Relaxed structures: InAlNSb

The amount of Se in InAlNSb was varied, by putting it in place of one N atom in cells of 28 and 16 atoms. In each cell the atoms and the lattice relaxed.

InAlNSb (R3m), relaxed in LDA (Quantum ESPRESSO):
{"group": "R3m", "cell": {"a": 3.826, "c": 19.551}, "sites": [["Al", "3a", 0, 0, 0.0248], ["In", "3a", 0, 0, 0.4812], ["N", "3a", 0, 0, 0.1193], ["Sb", "3a", 0, 0, 0.6247]]}

Se substituting for N in InAlNSb (R3m), 14.3% Se, relaxed in LDA (Quantum ESPRESSO):
{"group": "R3", "cell": {"a": 10.435, "c": 19.393}, "sites": [["Al", "3a", 0, 0, 0.0009], ["Al", "9b", 0.0434, 0.8107, 0.6914], ["Al", "9b", 0.1428, 0.4287, 0.0227], ["In", "3a", 0, 0, 0.4804], ["In", "9b", 0.0465, 0.6108, 0.8203], ["In", "9b", 0.1367, 0.4291, 0.4804], ["N", "9b", 0.0386, 0.8108, 0.7869], ["N", "9b", 0.1518, 0.4375, 0.1182], ["Sb", "3a", 0, 0, 0.6256], ["Sb", "9b", 0.0469, 0.8072, 0.2952], ["Sb", "9b", 0.1345, 0.415, 0.6245], ["Se", "3a", 0, 0, 0.1246]]}

Se substituting for N in InAlNSb (R3m), 25% Se, relaxed in LDA (Quantum ESPRESSO):
{"group": "R3m", "cell": {"a": 8.112, "c": 19.211}, "sites": [["Al", "3a", 0, 0, 0.9937], ["Al", "9b", 0.0175, 0.5087, 0.979], ["In", "3a", 0, 0, 0.5304], ["In", "9b", 0.1942, 0.3884, 0.8443], ["N", "9b", 0.0267, 0.5134, 0.8827], ["Sb", "3a", 0, 0, 0.3823], ["Sb", "9b", 0.0108, 0.5054, 0.3685], ["Se", "3a", 0, 0, 0.8701]]}
